Relaxed structures: InGaSeTe

Shear strain was applied to InGaSeTe between [0001] and [11-20]. The strain is the decrease of the right angle between them, in hundredths of a radian. Only the atoms relaxed in the strained cells.

InGaSeTe (P3m1), +0.75% shear strain between [0001] and [11-20], relaxed in PBE+D3(BJ) (VASP):
8
Lattice="0.0076 2.0248 -3.507 0.0076 2.0248 3.507 16.7052 0.0624 0" pbc="T T T"
Ga 2.633 2.041 -1.17
In 5.254 2.043 -1.169
Te 10.048 2.074 -1.169
Se 15.245 2.066 -1.169
Se 1.579 2.045 1.168
Te 6.803 2.038 1.169
Ga 11.349 2.07 1.169
In 13.97 2.071 1.169

InGaSeTe (P3m1), +1.5% shear strain between [0001] and [11-20], relaxed in PBE+D3(BJ) (VASP):
8
Lattice="0.0152 2.0248 -3.507 0.0152 2.0248 3.507 16.7052 0.1249 0" pbc="T T T"
Ga 2.641 2.057 -1.173
In 5.262 2.062 -1.17
Te 10.056 2.124 -1.167
Se 15.252 2.107 -1.166
Se 1.587 2.065 1.165
Te 6.81 2.051 1.168
Ga 11.357 2.115 1.171
In 13.978 2.116 1.172

InGaSeTe (P3m1), +2.25% shear strain between [0001] and [11-20], relaxed in PBE+D3(BJ) (VASP):
8
Lattice="0.0229 2.0248 -3.507 0.0229 2.0248 3.507 16.7052 0.1873 0" pbc="T T T"
Ga 2.648 2.077 -1.176
In 5.269 2.08 -1.176
Se 15.26 2.146 -1.162
Te 10.064 2.172 -1.163
Se 1.595 2.089 1.162
Te 6.817 2.064 1.162
Ga 11.365 2.159 1.175
In 13.986 2.16 1.176
